Ga4PAsSb2 (Pmm2)

This crystal was derived from In4PAsSb2 (Pmm2; itself made from InSb by substitution) by replacing In by Ga.

Our DFT code relaxed the cell in r2SCAN, with our DFT code's soft PAW datasets, plane waves to 500 eV, Gaussian smearing of 0.02 eV. That geometry also served for the hybrid HSE06 (our DFT code). A copy was also relaxed with PBEsol (our DFT code).

Computing times, on virtual CPUs of a shared AMD EPYC server
Method | k-points | One run
r2SCAN (our DFT code) | 6×6×2 | 69 s on 1 CPU
PBEsol (our DFT code) | 6×6×2 | 46 s on 1 CPU
LAK (VASP) | 6×6×2 | not given
mTASK (VASP) | 6×6×2 | not given
HSE06 (our DFT code) | 3×3×1 | 43 s on 1 CPU
HSEsol (VASP) | 3×3×1 | not given
One run is the wall time to compute the 8-atom cell from scratch, at fixed geometry with those k-points, plus any analysis of its bands, orbitals and charges, which differs between methods.

Spin-orbit coupling is left out of the properties listed below, though the crystal holds Sb. The formation energy's elemental references include orthorhombic P. For the thermal conductivity, force constants were fitted to randomly displaced supercells, with k-meshes of their own, for the phonons' Boltzmann equation with three-phonon, four-phonon and isotope scattering. The crystal is perfect, ordered and at its 0 K volume, and conduction and scattering by electrons are left out. With r2SCAN or PBEsol, half of about 90 measured crystals came within a fifth and nine in ten within a factor of 2, not counting the softest and most anharmonic, for which no value is given. A random alloy can conduct several times less than an ordered one, and tens of times less if its masses differ widely. A learned potential lacks long-range dipole forces, and is typically 10 to 25% from DFT.

The crystal is orthorhombic (Pmm2). Its primitive cell in fractional coordinates:
a, b, c = 4.139, 4.14, 11.663 Å; α, β, γ = 90°, 90°, 90°
P 0.5 0 0.3843
As 0 0.5 0.6118
Ga 0 0 0.0021
Ga 0.5 0.5 0.2741
Ga 0 0 0.494
Ga 0.5 0.5 0.7299
Sb 0.5 0 0.8662
Sb 0 0.5 0.1377

Method | Band gap (eV) | Formation energy (eV/atom) | Volume per atom (Å³) | Mean lattice thermal conductivity at 300 K (W/(m K))
r2SCAN | 0.57 | −0.307 | 24.98 | 18.9
HSE06 | 1.01 | n/a | n/a | n/a
PBEsol | 0.16 | −0.191 | 24.76 | 14.8

In r2SCAN the gap is direct.

At 0 K, r2SCAN finds no imaginary vibration at the zone centre.